Relaxed structures: LaIrSi3

One point defect at a time was put into LaIrSi3: Ir-on-Si antisite (5-fold site); Ir-on-La antisite; Ir vacancy. The perfect cell has 25 atoms. Its lattice was held, and the atoms relaxed.

A neutral Ir-on-Si antisite (5-fold site) in LaIrSi3 (I4mm), 25-atom cell, relaxed in r2SCAN (VASP):
{"group": "I4", "cell": {"a": 9.587, "c": 9.866}, "sites": [["Ir", "2a", 0, 0, 0.2211], ["Ir", "2a", 0, 0, 0.9464], ["Ir", "8c", 0.1022, 0.6968, 0.4453], ["La", "2a", 0, 0, 0.5951], ["La", "8c", 0.1014, 0.6983, 0.0977], ["Si", "4b", 0, 0.5, 0.3356], ["Si", "8c", 0.0959, 0.199, 0.8364], ["Si", "8c", 0.0985, 0.1987, 0.338], ["Si", "8c", 0.1035, 0.7, 0.6872]]}

A neutral Ir-on-Si antisite (5-fold site) in LaIrSi3 (I4mm), 25-atom cell, relaxed in PBEsol (VASP):
{"group": "I4", "cell": {"a": 9.518, "c": 9.813}, "sites": [["Ir", "2a", 0, 0, 0.2203], ["Ir", "2a", 0, 0, 0.9493], ["Ir", "8c", 0.1024, 0.6968, 0.4457], ["La", "2a", 0, 0, 0.5949], ["La", "8c", 0.1014, 0.6982, 0.0976], ["Si", "4b", 0, 0.5, 0.335], ["Si", "8c", 0.0961, 0.1983, 0.8364], ["Si", "8c", 0.0989, 0.1995, 0.3377], ["Si", "8c", 0.1033, 0.7001, 0.6871]]}

A neutral Ir-on-La antisite in LaIrSi3 (I4mm), 25-atom cell, relaxed in r2SCAN (VASP):
{"group": "I4", "cell": {"a": 9.587, "c": 9.866}, "sites": [["Ir", "2a", 0, 0, 0.0449], ["Ir", "2a", 0, 0, 0.5579], ["Ir", "8c", 0.099, 0.7024, 0.0523], ["La", "8c", 0.0974, 0.6977, 0.7082], ["Si", "2a", 0, 0, 0.7982], ["Si", "4b", 0, 0.5, 0.4455], ["Si", "8c", 0.0954, 0.7153, 0.2924], ["Si", "8c", 0.0982, 0.1989, 0.4428], ["Si", "8c", 0.1061, 0.2111, 0.9444]]}

A neutral Ir-on-La antisite in LaIrSi3 (I4mm), 25-atom cell, relaxed in PBEsol (VASP):
{"group": "I4", "cell": {"a": 9.518, "c": 9.813}, "sites": [["Ir", "2a", 0, 0, 0.049], ["Ir", "2a", 0, 0, 0.5586], ["Ir", "8c", 0.0988, 0.7026, 0.0528], ["La", "8c", 0.0978, 0.6978, 0.7076], ["Si", "2a", 0, 0, 0.7992], ["Si", "4b", 0, 0.5, 0.4447], ["Si", "8c", 0.0951, 0.7149, 0.2922], ["Si", "8c", 0.0982, 0.1994, 0.4435], ["Si", "8c", 0.106, 0.2108, 0.943]]}

A neutral Ir vacancy in LaIrSi3 (I4mm), 25-atom cell, relaxed in r2SCAN (VASP):
{"group": "I4", "cell": {"a": 9.587, "c": 9.866}, "sites": [["Ir", "8c", 0.1073, 0.6969, 0.0446], ["La", "2a", 0, 0, 0.1885], ["La", "8c", 0.1016, 0.7018, 0.7006], ["Si", "2a", 0, 0, 0.8135], ["Si", "4b", 0, 0.5, 0.4372], ["Si", "8c", 0.0951, 0.19, 0.4356], ["Si", "8c", 0.0978, 0.6982, 0.2864], ["Si", "8c", 0.0996, 0.2074, 0.9401]]}

A neutral Ir vacancy in LaIrSi3 (I4mm), 25-atom cell, relaxed in PBEsol (VASP):
{"group": "I4", "cell": {"a": 9.518, "c": 9.813}, "sites": [["Ir", "8c", 0.1084, 0.6972, 0.0444], ["La", "2a", 0, 0, 0.1889], ["La", "8c", 0.1024, 0.7003, 0.701], ["Si", "2a", 0, 0, 0.8035], ["Si", "4b", 0, 0.5, 0.437], ["Si", "8c", 0.0922, 0.1851, 0.4399], ["Si", "8c", 0.098, 0.6983, 0.2861], ["Si", "8c", 0.0988, 0.2069, 0.9386]]}
